Triclinic Mg2Zn3Se2O3 from first principles

This crystal was built from Mg2Zn3O5 (C2; itself made from ZnO by substitution) by replacing 40% of the O by S in an ordered pattern, then replacing S by Se.

How was it computed?
We optimised the atoms and lattice with plane-wave HSE06 in our DFT code. For comparison we relaxed it with r2SCAN (our DFT code) and the machine-learned potential MACE-MPA-0.

Computing times, on virtual CPUs of a shared AMD EPYC server
Method | k-points | One run
HSE06 (our DFT code) | 7×7×5 | 90 s on 6 CPUs
HSE06 (VASP) | 3×3×2 | not given
r2SCAN (our DFT code) | 7×7×5 | 2.9 min on 1 CPU
mBJ (VASP) | 7×7×5 | not given
CAM-B3LYP (our DFT code) | 4×4×3 | 3 min on 1 CPU
MACE-MPA-0 | n/a | under 1 s on 1 CPU
One run is the wall time to compute the 10-atom cell from scratch, at fixed geometry with those k-points, plus any analysis of its bands, orbitals and charges, which differs between methods. Semilocal runs correct the energies, forces and stresses of HSE06 (VASP) for a coarse k-mesh, and a single run's time leaves them out.

Where are the atoms?
The crystal is triclinic (P1). Its primitive cell in POSCAR format:
Mg2Zn3Se2O3
1.0
5.6049 -2.5434 0.0218
5.6066 2.5469 0.0607
-5.5645 0.0424 5.5027
Se O Mg Zn
2 3 2 3
Direct
0.4554 0.3591 0.618
0.8506 0.7642 0.194
0.036 0.9339 0.9872
0.6585 0.5461 0.3994
0.2666 0.1682 0.8113
0.9544 0.3374 0.2577
0.623 0.925 0.7063
0.2569 0.5786 0.0922
0.8474 0.2385 0.5345
0.3011 0.8991 0.8994

What is known of its stability?
At 0 K, MACE-MPA-0 finds no imaginary vibration in a supercell of 80 atoms.

What does the calculation predict?
Property | HSE06 | r2SCAN | MACE-MPA-0
Band gap (eV) | 2.20 | 1.66 | n/a
Formation energy (eV/atom) | −1.520 | −1.597 | −1.495
Volume per atom (Å³) | 15.82 | 15.70 | 16.27
Bulk modulus (GPa) | n/a | n/a | 78
Harmonic-mean electron mass (m_e) | 0.203 | 0.196 | n/a

In HSE06 the gap is nearly direct; the conduction edge is mainly Zn s, Se s and O s. CAM-B3LYP typically makes a semiconductor's gap 2.5 eV too wide. The hybrid CAM-B3LYP in our DFT code disagrees on the band gap, giving 4.92 eV. PBEsol in our DFT code disagrees on the band gap, giving 1.05 eV.